Crystal record: Mn2Pt3Al (P4mm)

Mn2Pt3Al was built from Mn2Au3Al (P4mm) by replacing Au by Pt.

Method
PBEsol: plane-wave DFT (GPAW), gave the structure
PET-OMat-S: machine-learned potential, relaxed for itself
r2SCAN: meta-GGA DFT (Quantum ESPRESSO), at the PBEsol geometry
mBEEF: meta-GGA DFT (VASP), at the PBEsol geometry

Computing times, on virtual CPUs of a shared Intel Xeon server
Method | k-points | One run
PBEsol (GPAW) | 11×11×4 | 2.6 min on 4 CPUs
r2SCAN (Quantum ESPRESSO) | 11×11×4 | not given
mBEEF (VASP) | 11×11×4 | not given
PET-OMat-S | n/a | under 1 s on 1 CPU
PBEsol+DMFT (w2dynamics) | 14×14×6 | not given
One run is the wall time to compute the 6-atom cell from scratch, at fixed geometry with those k-points, plus any analysis of its bands, orbitals and charges, which differs between methods. DMFT's k-points and times are for primitive cells, which can have fewer atoms, and one run covers its bands and all the iterations of its loop.

A machine-learned potential finds that this structure, once disturbed, distorts and gains at least 33 meV per atom. The formation energy's elemental references include antiferromagnetic fcc Mn. mBEEF is a meta-GGA that was fitted to molecules, solids and adsorption together. The density of states is a broadened average over interpolated bands, and can be 20% or more from the value at the Fermi level itself. Bulk Mn2Pt3Al was computed with parallel spins. At its relaxed geometry under PBEsol, one antiparallel start ends about 75 meV per magnetic atom higher, and no other order was tried.

Structure
The crystal is tetragonal (P4mm). Its primitive cell in POSCAR format:
Mn2Pt3Al
1.0
3.2651 0 0
0 3.2651 0
0 0 8.1552
Al Mn Pt
1 2 3
Direct
0.5 0.5 0.8258
0 0 0.0117
0.5 0.5 0.4864
0 0 0.3362
0 0 0.6788
0.5 0.5 0.1414

Properties
Method | Formation energy (eV/atom) | Spin moment per atom (μB) | Volume per atom (Å³) | Density of states at E_F (states/eV per atom)
PBEsol | −0.367 | 1.19 | 14.49 | 0.60
PET-OMat-S | −0.454 | n/a | 15.17 | n/a
r2SCAN | n/a | 1.39 | n/a | 0.53
mBEEF | n/a | 1.34 | n/a | 0.56

It has no band gap in PBEsol, and the states at the Fermi level are mainly Pt d and Mn d. Dynamical mean-field theory (PBEsol+DMFT in w2dynamics; U = 6 eV and J = 0.76 eV on Mn d) describes the paramagnet at 600 K. Such results depend on U and J. The paramagnet is a bad metal, in which d electrons of Mn scatter too strongly to form quasiparticles, so it has no mass enhancement. It has unscreened d moments of up to 3.8 μB.

Stability
At 0 K, PET-OMat-S finds it unstable against strain.